Relaxed structures: CsMg2Cd2As3

In CsMg2Cd2As3, one Cd atom in 8 was replaced by Ga, Ag or In. All runs used one cell of 32 atoms, in which the atoms and the lattice relaxed.

Ga substituting for Cd in CsMg2Cd2As3 (Pmmm), 1 in 8, relaxed in r2SCAN:
{"group": "Fmm2", "cell": {"a": 9.16, "b": 17.697, "c": 21.644}, "sites": [["As", "8b", 0.25, 0.25, 0.0009], ["As", "8c", 0, 0.1135, 0.1394], ["As", "8c", 0, 0.1233, 0.3571], ["As", "8c", 0, 0.1262, 0.8556], ["As", "8c", 0, 0.1267, 0.6447], ["As", "8d", 0.241, 0, 0.0026], ["Cd", "4a", 0, 0, 0.4275], ["Cd", "4a", 0, 0, 0.5757], ["Cd", "4a", 0, 0, 0.92], ["Cd", "8c", 0, 0.2464, 0.0775], ["Cd", "8c", 0, 0.2491, 0.424], ["Cs", "8b", 0.25, 0.25, 0.2507], ["Cs", "8d", 0.2482, 0, 0.7508], ["Ga", "4a", 0, 0, 0.0703], ["Mg", "16e", 0.2459, 0.125, 0.579], ["Mg", "16e", 0.2492, 0.1255, 0.9209]]}

Ga substituting for Cd in CsMg2Cd2As3 (Pmmm), 1 in 8, relaxed in PBEsol:
{"group": "Fmm2", "cell": {"a": 9.108, "b": 17.515, "c": 21.206}, "sites": [["As", "8b", 0.25, 0.25, 0.4992], ["As", "8c", 0, 0.1138, 0.3569], ["As", "8c", 0, 0.1233, 0.1466], ["As", "8c", 0, 0.1263, 0.6482], ["As", "8c", 0, 0.1268, 0.8515], ["As", "8d", 0.2414, 0, 0.4976], ["Cd", "4a", 0, 0, 0.0736], ["Cd", "4a", 0, 0, 0.5809], ["Cd", "4a", 0, 0, 0.9232], ["Cd", "8c", 0, 0.2464, 0.4217], ["Cd", "8c", 0, 0.2491, 0.077], ["Cs", "8b", 0.25, 0.25, 0.2493], ["Cs", "8d", 0.248, 0, 0.7489], ["Ga", "4a", 0, 0, 0.4285], ["Mg", "16e", 0.2456, 0.1253, 0.9196], ["Mg", "16e", 0.2492, 0.1254, 0.5805]]}

Ag substituting for Cd in CsMg2Cd2As3 (Pmmm), 1 in 8, relaxed in r2SCAN:
{"group": "Fmm2", "cell": {"a": 8.972, "b": 17.871, "c": 21.765}, "sites": [["Ag", "4a", 0, 0, 0.0811], ["As", "8b", 0.25, 0.25, 0.0007], ["As", "8c", 0, 0.1226, 0.6438], ["As", "8c", 0, 0.125, 0.8551], ["As", "8c", 0, 0.1251, 0.1456], ["As", "8c", 0, 0.1256, 0.3548], ["As", "8d", 0.2491, 0, 0.9987], ["Cd", "4a", 0, 0, 0.4204], ["Cd", "4a", 0, 0, 0.576], ["Cd", "4a", 0, 0, 0.9214], ["Cd", "8c", 0, 0.2493, 0.5823], ["Cd", "8c", 0, 0.2498, 0.9214], ["Cs", "8b", 0.25, 0.25, 0.2492], ["Cs", "8d", 0.2477, 0, 0.2486], ["Mg", "16e", 0.2448, 0.1216, 0.079], ["Mg", "16e", 0.2498, 0.1252, 0.4212]]}

Ag substituting for Cd in CsMg2Cd2As3 (Pmmm), 1 in 8, relaxed in PBEsol:
{"group": "Fmm2", "cell": {"a": 8.874, "b": 17.681, "c": 21.413}, "sites": [["Ag", "4a", 0, 0, 0.0814], ["As", "8b", 0.25, 0.25, 0.0012], ["As", "8c", 0, 0.1221, 0.6473], ["As", "8c", 0, 0.1242, 0.1495], ["As", "8c", 0, 0.1257, 0.8513], ["As", "8c", 0, 0.1257, 0.3512], ["As", "8d", 0.2473, 0, 0.9987], ["Cd", "4a", 0, 0, 0.4192], ["Cd", "4a", 0, 0, 0.5766], ["Cd", "4a", 0, 0, 0.9185], ["Cd", "8c", 0, 0.2495, 0.5843], ["Cd", "8c", 0, 0.25, 0.4206], ["Cs", "8b", 0.25, 0.25, 0.249], ["Cs", "8d", 0.2477, 0, 0.2486], ["Mg", "16e", 0.2443, 0.1215, 0.08], ["Mg", "16e", 0.2498, 0.1253, 0.4203]]}

In substituting for Cd in CsMg2Cd2As3 (Pmmm), 1 in 8, relaxed in r2SCAN:
{"group": "Fmm2", "cell": {"a": 9.205, "b": 17.793, "c": 21.683}, "sites": [["As", "8b", 0.25, 0.25, 0.0003], ["As", "8c", 0, 0.1206, 0.1417], ["As", "8c", 0, 0.1245, 0.8571], ["As", "8c", 0, 0.1255, 0.3556], ["As", "8c", 0, 0.1274, 0.6456], ["As", "8d", 0.2428, 0, 0.501], ["Cd", "4a", 0, 0, 0.4218], ["Cd", "4a", 0, 0, 0.5795], ["Cd", "4a", 0, 0, 0.9239], ["Cd", "8c", 0, 0.2483, 0.0759], ["Cd", "8c", 0, 0.25, 0.9236], ["Cs", "8b", 0.25, 0.25, 0.251], ["Cs", "8d", 0.2481, 0, 0.7509], ["In", "4a", 0, 0, 0.0688], ["Mg", "16e", 0.2446, 0.1266, 0.5795], ["Mg", "16e", 0.2492, 0.1255, 0.4206]]}

In substituting for Cd in CsMg2Cd2As3 (Pmmm), 1 in 8, relaxed in PBEsol:
{"group": "Fmm2", "cell": {"a": 9.142, "b": 17.617, "c": 21.251}, "sites": [["As", "8b", 0.25, 0.25, 0.0002], ["As", "8c", 0, 0.1208, 0.1453], ["As", "8c", 0, 0.1244, 0.8535], ["As", "8c", 0, 0.1258, 0.3517], ["As", "8c", 0, 0.1277, 0.6496], ["As", "8d", 0.2411, 0, 0.5009], ["Cd", "4a", 0, 0, 0.4198], ["Cd", "4a", 0, 0, 0.5817], ["Cd", "4a", 0, 0, 0.9231], ["Cd", "8c", 0, 0.2483, 0.0769], ["Cd", "8c", 0, 0.2499, 0.9225], ["Cs", "8b", 0.25, 0.25, 0.2511], ["Cs", "8d", 0.2482, 0, 0.751], ["In", "4a", 0, 0, 0.0698], ["Mg", "16e", 0.2443, 0.1267, 0.5809], ["Mg", "16e", 0.2492, 0.1254, 0.4192]]}
